Relaxed structures: BaAgNiP2

Films of BaAgNiP2 with (100) faces were cut to different thicknesses. Each has the bulk's composition, and bare surfaces. The in-plane lattice was held at the bulk's, and all atoms relaxed.

The (100) surface of BaAgNiP2 (I-4m2), 4.1 Å film, relaxed in PBEsol (Quantum ESPRESSO):
10
Lattice="11.5178 0 0 0 4.1108 0 0 0 15.0577" pbc="T T F"
P 2.004 2.055 5.237
Ag 3.158 0 5.474
Ba 0.145 0 6.937
P 9.08 2.055 7.115
Ni 2.89 2.055 7.241
Ni 8.649 0 7.816
P 3.321 0 7.942
Ba 5.904 2.055 8.12
Ag 8.917 2.055 9.584
P 7.763 0 9.821

The (100) surface of BaAgNiP2 (I-4m2), 6.2 Å film, relaxed in PBEsol (Quantum ESPRESSO):
15
Lattice="11.5178 0 0 0 4.1108 0 0 0 17.1155" pbc="T T F"
P 9.077 2.055 6.129
Ba 5.974 2.055 6.307
Ni 8.509 0 6.746
Ag 2.924 0 7.017
P 1.77 2.055 7.418
P 4.987 0 8.558
P 7.159 0 8.558
Ba 11.15 0 8.558
Ni 3.782 2.055 8.558
Ag 8.557 2.055 8.558
P 1.77 2.055 9.698
Ag 2.924 0 10.098
Ni 8.509 0 10.37
Ba 5.974 2.055 10.809
P 9.077 2.055 10.987

The (100) surface of BaAgNiP2 (I-4m2), 8.2 Å film, relaxed in PBEsol (Quantum ESPRESSO):
20
Lattice="11.5178 0 0 0 4.1108 0 0 0 19.1732" pbc="T T F"
Ag 2.949 0 5.711
P 9.079 2.055 6.387
P 2.233 2.055 6.582
Ba 5.828 2.055 6.621
Ni 8.529 0 7.048
Ba 0.148 0 8.004
P 4.052 0 8.191
Ni 3.054 2.055 8.614
P 7.215 0 8.806
Ag 8.743 2.055 8.811
Ag 2.984 0 10.363
P 1.456 2.055 10.367
Ni 8.813 0 10.559
P 9.811 2.055 10.982
Ba 5.907 2.055 11.169
Ni 2.77 2.055 12.126
Ba 0.069 0 12.553
P 7.991 0 12.591
P 3.32 0 12.786
Ag 8.708 2.055 13.462
